VCr3Te6 (R-3)

This crystal was built from V2Te3 (R-3; itself made from Ti2Te3 by substitution) by replacing 75% of the V by Cr in an ordered pattern.

The geometry is from PBE (VASP, 500 eV cutoff) under symmetry constraints. Values from the machine-learned potential PET-OMat-S follow a separate relaxation.

Computing times, on virtual CPUs of a shared server
Method | k-points | One run
PBE (VASP) | 5×5×5 | 3.2 min on 4 CPUs
PET-OMat-S | n/a | under 1 s on 1 CPU
One run is the wall time to compute the 10-atom cell from scratch, at fixed geometry with those k-points, plus any analysis of its bands, orbitals and charges, which differs between methods.

The density of states is a broadened average over interpolated bands, and can be 20% or more from the value at the Fermi level itself. Bulk VCr3Te6 was computed with parallel spins. At its relaxed geometry under PBE, the lower of two antiparallel starts ends about 35 meV per magnetic atom higher, and no other order was tried.

Formation energy (eV/atom): PBE gives −0.251, PET-OMat-S gives −0.265
Spin moment per atom (μB): PBE gives 1.10
Volume per atom (Å³): PBE gives 25.21, PET-OMat-S gives 24.84
Bulk modulus (GPa): PET-OMat-S gives 45
Density of states within 0.4 eV of E_F (states/eV per atom): PBE gives 0.40

It has no band gap in PBE, and the states at the Fermi level are mainly V d, Cr d and Te p.

At 0 K, PET-OMat-S finds no imaginary vibration in a supercell of 80 atoms.

The crystal is trigonal (R-3). Its primitive cell in extended XYZ format, in Å:
10
Lattice="3.4652 -2.0007 -6.0615 -3.4652 -2.0007 -6.0615 0 4.0013 -6.0615" pbc="T T T"
Cr 0 0 -9.092
Cr 0 0 -15.078
Cr 0 0 -3.106
V 0 0 0
Te -1.122 2.015 -7.612
Te 2.307 -0.036 -7.612
Te -1.184 -1.98 -7.612
Te 1.184 1.98 -10.572
Te -2.307 0.036 -10.572
Te 1.122 -2.015 -10.572